NbCo3Ge2 (P63/mmc)

NbCo3Ge2 was derived from TiNi3Ge2 (P63/mmc) by replacing Ti by Nb, then replacing Ni by Co.

Structure relaxed by r2SCAN in the program VASP. Relaxed separately: PBEsol (GPAW), the machine-learned potential MACE-MPA-0 and AM05 (VASP).

Computing times, on virtual CPUs of a shared Intel Xeon server
Method | k-points | One run
r2SCAN (VASP) | 9×9×3 | not given
PBEsol (GPAW) | 9×9×3 | 3.3 min on 8 CPUs
AM05 (VASP) | 9×9×3 | not given
MS2 (GPAW) | 9×9×3 | 9.5 min on 8 CPUs
MACE-MPA-0 | n/a | under 1 s on 1 CPU
One run is the wall time to compute the 12-atom cell from scratch, at fixed geometry with those k-points, plus any analysis of its bands, orbitals and charges, which differs between methods.

r2SCAN tends to overstate a metal's moments. Optical values are for the mean permittivity over polarisations, from direct transitions, broadened by 0.1 eV or more, and lack excitons, local fields and phonons. They have a k-mesh of their own (12×12×4), which can leave them a few per cent off. Free electrons have Gaussian fillings of 0.2 eV here, and an assumed damping of 0.1 eV. In tests on known metals, the reflectance of orange or red light was typically 5 points off, but up to 30 in coloured ones such as copper and gold. In tests on known crystals, the index and extinction at 193 nm were typically 0.1 off, and at times 0.6. The density of states is a broadened average over interpolated bands, and can be 20% or more from the value at the Fermi level itself. The spins were started parallel, and another order may lie lower.

The crystal is hexagonal (P63/mmc). Its primitive cell in extended XYZ format, in Å:
12
Lattice="0 1.9867 -3.441 0 1.9867 3.441 10.9888 0 0" pbc="T T T"
Nb 2.747 0 0
Nb 8.242 0 0
Co 0 0 0
Co 5.494 0 0
Co 1.447 1.987 1.147
Co 9.542 1.987 -1.147
Co 6.941 1.987 -1.147
Co 4.048 1.987 1.147
Ge 6.505 1.987 1.147
Ge 4.484 1.987 -1.147
Ge 1.01 1.987 -1.147
Ge 9.978 1.987 1.147

Property | r2SCAN | PBEsol | MACE-MPA-0 | AM05
Formation energy (eV/atom) | −0.232 | −0.401 | −0.318 | −0.410
Spin moment per atom (μB) | 0.08 | 0.03 | n/a | 0.02
Volume per atom (Å³) | 12.52 | 12.40 | 12.82 | 12.38
Reflectance at 589 nm (%) | 56.0 | 55.1 | n/a | n/a
Refractive index at 589 nm | 4.56 | 4.10 | n/a | n/a
Extinction coefficient at 193 nm | 2.20 | 2.27 | n/a | n/a
Bulk modulus (GPa) | n/a | n/a | 216 | n/a
Density of states within 0.4 eV of E_F (states/eV per atom) | 0.54 | 0.72 | n/a | 0.73

It has no band gap in r2SCAN, and the states at the Fermi level are mainly Co d.

At 0 K, MACE-MPA-0 finds no imaginary vibration in a supercell of 48 atoms.